Relaxed structures: InAu2Bi

The amount of Ag in InAu2Bi was varied, by putting it in place of one In atom in cells of 32 and 16 atoms. In each cell the atoms and the lattice relaxed.

InAu2Bi (P-6m2), relaxed in optB88-vdW (CP2K):
{"group": "P-6m2", "cell": {"a": 4.521, "c": 5.72}, "sites": [["Au", "2i", "2/3", "1/3", 0.2429], ["Bi", "1d", "1/3", "2/3", 0.5], ["In", "1a", 0, 0, 0]]}

Ag substituting for In in InAu2Bi (P-6m2), 12.5% Ag, relaxed in r2SCAN (VASP):
{"group": "P-6m2", "cell": {"a": 8.858, "c": 11.281}, "sites": [["Ag", "1a", 0, 0, 0], ["Au", "2h", "1/3", "2/3", 0.122], ["Au", "2h", "1/3", "2/3", 0.3772], ["Au", "6n", 0.3326, 0.1663, 0.3786], ["Au", "6n", 0.3362, 0.1681, 0.1211], ["Bi", "2i", "2/3", "1/3", 0.2546], ["Bi", "6n", 0.1648, 0.3295, 0.2462], ["In", "1b", 0, 0, 0.5], ["In", "3j", 0.0006, 0.5003, 0], ["In", "3k", 0.0018, 0.5009, 0.5]]}

Ag substituting for In in InAu2Bi (P-6m2), 12.5% Ag, relaxed in PBEsol (VASP):
{"group": "P-6m2", "cell": {"a": 8.796, "c": 11.147}, "sites": [["Ag", "1a", 0, 0, 0], ["Au", "2h", "1/3", "2/3", 0.1224], ["Au", "2h", "1/3", "2/3", 0.377], ["Au", "6n", 0.3334, 0.1667, 0.3781], ["Au", "6n", 0.3343, 0.1671, 0.1214], ["Bi", "2i", "2/3", "1/3", 0.2522], ["Bi", "6n", 0.1648, 0.3297, 0.2469], ["In", "1b", 0, 0, 0.5], ["In", "3j", 0.0006, 0.5003, 0], ["In", "3k", 0.0015, 0.5007, 0.5]]}

Ag substituting for In in InAu2Bi (P-6m2), 12.5% Ag, relaxed in optB88-vdW (CP2K):
{"group": "P-6m2", "cell": {"a": 9.012, "c": 11.423}, "sites": [["Ag", "1a", 0, 0, 0], ["Au", "2h", "1/3", "2/3", 0.1218], ["Au", "2h", "1/3", "2/3", 0.3775], ["Au", "6n", 0.3331, 0.1666, 0.3788], ["Au", "6n", 0.3348, 0.1674, 0.1206], ["Bi", "2i", "2/3", "1/3", 0.2531], ["Bi", "6n", 0.1647, 0.3295, 0.2465], ["In", "1b", 0, 0, 0.5], ["In", "3j", 0.0007, 0.5003, 0], ["In", "3k", 0.0016, 0.5008, 0.5]]}

Ag substituting for In in InAu2Bi (P-6m2), 25% Ag, relaxed in r2SCAN (VASP):
{"group": "Fmm2", "cell": {"a": 8.868, "b": 11.313, "c": 15.193}, "sites": [["Ag", "4a", 0, 0, 0.9989], ["Au", "8c", 0, 0.1214, 0.6666], ["Au", "8c", 0, 0.1218, 0.1672], ["Au", "16e", 0.2476, 0.1209, 0.4164], ["Bi", "8b", 0.25, 0.25, 0.0829], ["Bi", "8c", 0, 0.2433, 0.8359], ["In", "4a", 0, 0, 0.4994], ["In", "8d", 0.2485, 0, 0.2488]]}

Ag substituting for In in InAu2Bi (P-6m2), 25% Ag, relaxed in PBEsol (VASP):
{"group": "Fmm2", "cell": {"a": 8.79, "b": 11.171, "c": 15.12}, "sites": [["Ag", "4a", 0, 0, 0.9992], ["Au", "8c", 0, 0.1219, 0.6669], ["Au", "8c", 0, 0.122, 0.1663], ["Au", "16e", 0.2495, 0.1212, 0.4167], ["Bi", "8b", 0.25, 0.25, 0.0827], ["Bi", "8c", 0, 0.246, 0.8354], ["In", "4a", 0, 0, 0.4996], ["In", "8d", 0.2487, 0, 0.2492]]}

Ag substituting for In in InAu2Bi (P-6m2), 25% Ag, relaxed in optB88-vdW (CP2K):
{"group": "Fmm2", "cell": {"a": 9.0, "b": 11.46, "c": 15.497}, "sites": [["Ag", "4a", 0, 0, 0.9994], ["Au", "8c", 0, 0.1212, 0.1664], ["Au", "8c", 0, 0.1213, 0.6668], ["Au", "16e", 0.2491, 0.1204, 0.4167], ["Bi", "8b", 0.25, 0.25, 0.0825], ["Bi", "8c", 0, 0.245, 0.8355], ["In", "4a", 0, 0, 0.4997], ["In", "8d", 0.249, 0, 0.2492]]}
